Relaxed structures: InSbTe3

A second layer was laid on a sheet of InSbTe3, in different stackings. The atoms and the in-plane lattice relaxed, and the threefold axis kept the layers from sliding.

A sheet of InSbTe3, relaxed in PBE+D3(BJ) (VASP):
5
Lattice="4.2502 0 0 -2.1251 3.6808 0 0 0 20.1058" pbc="T T F"
Te 0 2.454 6.494
In 2.125 1.227 7.998
Te 0 0 9.954
Sb 0 2.454 11.916
Te 2.125 1.227 13.627

A sheet of InSbTe3, two layers, parallel, Te over Sb, relaxed in PBE+D3(BJ) (VASP):
10
Lattice="4.247 0 0 -2.1235 3.678 0 0 0 30.2643" pbc="T T F"
Te 0 2.452 6.555
In 2.123 1.226 8.058
Te 0 0 10.027
Sb 0 2.452 11.984
Te 2.123 1.226 13.706
Te 0 2.452 16.549
In 2.123 1.226 18.091
Te 0 0 20.026
Sb 0 2.452 21.996
Te 2.123 1.226 23.705

A sheet of InSbTe3, two layers, parallel, Te over a deeper Te, relaxed in PBE+D3(BJ) (VASP):
10
Lattice="4.2656 0 0 -2.1328 3.6942 0 0 0 30.2643" pbc="T T F"
Te 0 2.463 6.681
In 2.133 1.231 8.178
Te 0 0 10.129
Sb 0 2.463 12.078
Te 2.133 1.231 13.788
Te 0 0 16.471
In 0 2.463 17.991
Te 2.133 1.231 19.919
Sb 0 0 21.882
Te 0 2.463 23.579

A sheet of InSbTe3, two layers, turned 180°, Te over Sb, relaxed in PBE+D3(BJ) (VASP):
10
Lattice="4.2553 0 0 -2.1276 3.6852 0 0 0 30.2643" pbc="T T F"
Te 0 2.457 6.566
In 2.128 1.228 8.066
Te 0 0 10.025
Sb 0 2.457 11.972
Te 2.128 1.228 13.694
Te 0 2.457 16.575
In 0 0 18.088
Te 2.128 1.228 20.024
Sb 0 2.457 21.991
Te 0 0 23.695

A sheet of InSbTe3, two layers, turned 180°, Te over a deeper Te, relaxed in PBE+D3(BJ) (VASP):
10
Lattice="4.2566 0 0 -2.1283 3.6863 0 0 0 30.2643" pbc="T T F"
Te 0 2.458 6.616
In 2.128 1.229 8.118
Te 0 0 10.071
Sb 0 2.458 12.025
Te 2.128 1.229 13.736
Te 0 0 16.515
In 2.128 1.229 18.053
Te 0 2.458 19.976
Sb 0 0 21.941
Te 2.128 1.229 23.644
